Relaxed structures: MgPd3P

Films of MgPd3P with (010) faces were cut to different thicknesses. Each has the bulk's composition, and bare surfaces. Indices refer to the conventional cell of the ordered crystal (P21/m). The in-plane lattice was held at the bulk's, and all atoms relaxed.

MgPd3P (P21/m), relaxed in PBEsol:
{"group": "P2_1/m", "cell": {"a": 5.807, "b": 3.909, "c": 6.876, "beta": 100.52}, "sites": [["Mg", "2e", 0.1761, 0.75, 0.1305], ["P", "2e", 0.2636, 0.25, 0.5904], ["Pd", "2e", 0.045, 0.75, 0.6758], ["Pd", "2e", 0.3377, 0.25, 0.9224], ["Pd", "2e", 0.4736, 0.25, 0.3406]]}

MgPd3P (P21/m), relaxed in r2SCAN+rVV10:
{"group": "P2_1/m", "cell": {"a": 5.796, "b": 3.93, "c": 6.896, "beta": 100.39}, "sites": [["Mg", "2e", 0.1757, 0.75, 0.1287], ["P", "2e", 0.2633, 0.25, 0.5914], ["Pd", "2e", 0.0428, 0.75, 0.6783], ["Pd", "2e", 0.3355, 0.25, 0.9237], ["Pd", "2e", 0.4728, 0.25, 0.3404]]}

The (010) surface of MgPd3P (P21/m), 3.9 Å film, relaxed in r2SCAN:
10
Lattice="6.9163 0.0072 0 -1.0602 5.7378 0 0 0 14.9554" pbc="T T F"
Mg 0.386 0.963 6.415
Pd -0.186 3.808 6.421
P 2.126 4.202 6.414
Pd 4.696 0.163 6.891
Pd 4.14 3.117 6.871
Pd 1.716 2.628 8.085
Pd 1.161 5.582 8.064
P 3.73 1.543 8.542
Pd 6.042 1.937 8.534
Mg 5.47 4.782 8.541

The (010) surface of MgPd3P (P21/m), 3.9 Å film, relaxed in PBEsol:
10
Lattice="6.8762 -0.0007 0 -1.0607 5.7114 0 0 0 14.9554" pbc="T T F"
Mg 0.386 0.947 6.388
Pd -0.19 3.783 6.443
P 2.102 4.176 6.42
Pd 4.664 0.157 6.885
Pd 4.113 3.102 6.867
Pd 1.703 2.609 8.088
Pd 1.152 5.554 8.07
P 3.713 1.535 8.536
Pd 6.006 1.928 8.513
Mg 5.43 4.764 8.567

The (010) surface of MgPd3P (P21/m), 3.9 Å film, relaxed in r2SCAN+rVV10:
10
Lattice="6.8972 0.007 0 -1.0574 5.7112 0 0 0 14.9554" pbc="T T F"
Mg 0.389 0.954 6.401
Pd -0.192 3.791 6.426
P 2.116 4.182 6.406
Pd 4.682 0.165 6.887
Pd 4.128 3.1 6.869
Pd 1.712 2.619 8.086
Pd 1.158 5.553 8.069
P 3.724 1.536 8.55
Pd 6.032 1.927 8.53
Mg 5.451 4.764 8.554

The (010) surface of MgPd3P (P21/m), 5.9 Å film, relaxed in r2SCAN:
15
Lattice="6.9163 0.0072 0 -1.0602 5.7378 0 0 0 16.9113" pbc="T T F"
Mg 0.494 0.914 6.459
Pd -0.128 3.822 6.464
P 2.08 4.224 6.549
Pd 4.078 3.085 6.673
Pd 4.652 0.216 6.751
P 3.815 1.583 8.455
Pd 6.078 1.979 8.455
Pd 1.805 2.716 8.455
Mg 5.25 4.702 8.455
Pd 1.207 5.548 8.455
Pd 4.652 0.216 10.159
Pd 4.078 3.085 10.237
Pd -0.128 3.822 10.446
P 2.08 4.224 10.361
Mg 0.494 0.914 10.451

The (010) surface of MgPd3P (P21/m), 5.9 Å film, relaxed in PBEsol:
15
Lattice="6.8762 -0.0007 0 -1.0607 5.7114 0 0 0 16.9113" pbc="T T F"
Mg 0.499 0.917 6.448
Pd -0.128 3.783 6.488
P 2.068 4.199 6.564
Pd 4.056 3.072 6.694
Pd 4.617 0.216 6.754
P 3.782 1.566 8.455
Pd 6.035 1.96 8.455
Pd 1.783 2.697 8.455
Mg 5.215 4.695 8.455
Pd 1.188 5.51 8.455
Pd 4.617 0.216 10.157
Pd 4.055 3.072 10.217
P 2.068 4.199 10.346
Pd -0.128 3.783 10.422
Mg 0.499 0.917 10.462

The (010) surface of MgPd3P (P21/m), 5.9 Å film, relaxed in r2SCAN+rVV10:
15
Lattice="6.8972 0.007 0 -1.0574 5.7112 0 0 0 16.9113" pbc="T T F"
Mg 0.499 0.915 6.445
Pd -0.134 3.8 6.468
P 2.071 4.204 6.543
Pd 4.642 0.215 6.75
Pd 4.068 3.069 6.677
P 3.804 1.573 8.455
Pd 6.066 1.963 8.455
Pd 1.797 2.705 8.455
Mg 5.24 4.69 8.455
Pd 1.196 5.521 8.455
Pd 4.642 0.215 10.16
Pd 4.068 3.069 10.233
Pd -0.134 3.8 10.442
P 2.071 4.204 10.367
Mg 0.499 0.915 10.465

The (010) surface of MgPd3P (P21/m), 7.8 Å film, relaxed in r2SCAN:
20
Lattice="6.9163 0.0072 0 -1.0602 5.7378 0 0 0 18.8646" pbc="T T F"
P 1.995 4.166 6.323
Mg 0.367 0.82 6.491
Pd -0.283 3.807 6.474
Pd 3.995 3.045 6.644
Pd 4.57 0.144 6.713
Pd 1.642 2.546 8.07
P 3.667 1.49 8.353
Pd 1.205 5.387 8.361
Pd 5.893 1.952 8.5
Mg 5.07 4.673 8.543
Mg 0.786 1.072 10.322
Pd -0.037 3.793 10.364
Pd 4.651 0.358 10.504
P 2.19 4.255 10.512
Pd 4.214 3.199 10.794
Pd 1.861 2.7 12.221
Pd 1.286 5.601 12.152
Pd 6.14 1.938 12.39
Mg 5.489 4.925 12.373
P 3.861 1.579 12.541

The (010) surface of MgPd3P (P21/m), 7.8 Å film, relaxed in PBEsol:
20
Lattice="6.8762 -0.0007 0 -1.0607 5.7114 0 0 0 18.8646" pbc="T T F"
P 2.036 4.159 6.413
Mg 0.449 0.898 6.495
Pd -0.195 3.769 6.531
Pd 4.548 0.198 6.746
Pd 4.019 3.044 6.693
Pd 1.72 2.648 8.296
Pd 1.201 5.434 8.401
P 3.711 1.53 8.463
Pd 5.93 1.936 8.494
Mg 5.082 4.695 8.505
Mg 0.734 1.016 10.359
Pd -0.115 3.774 10.37
P 2.105 4.18 10.401
Pd 4.615 0.277 10.463
Pd 4.096 3.062 10.568
Pd 1.268 5.513 12.118
Pd 1.796 2.667 12.171
Pd 6.011 1.941 12.333
Mg 5.367 4.812 12.37
P 3.78 1.552 12.452

The (010) surface of MgPd3P (P21/m), 7.8 Å film, relaxed in r2SCAN+rVV10:
20
Lattice="6.8972 0.007 0 -1.0574 5.7112 0 0 0 18.8646" pbc="T T F"
P 1.999 4.155 6.335
Mg 0.387 0.85 6.486
Pd -0.267 3.79 6.491
Pd 4.557 0.164 6.728
Pd 3.994 3.036 6.662
Pd 1.655 2.568 8.128
P 3.67 1.502 8.394
Pd 1.196 5.386 8.377
Pd 5.896 1.944 8.501
Mg 5.072 4.671 8.533
Mg 0.768 1.047 10.332
Pd -0.056 3.774 10.363
Pd 4.644 0.333 10.488
P 2.169 4.216 10.471
Pd 4.185 3.15 10.737
Pd 1.282 5.554 12.137
Pd 1.845 2.682 12.203
Pd 6.106 1.928 12.374
Mg 5.452 4.868 12.379
P 3.841 1.563 12.53
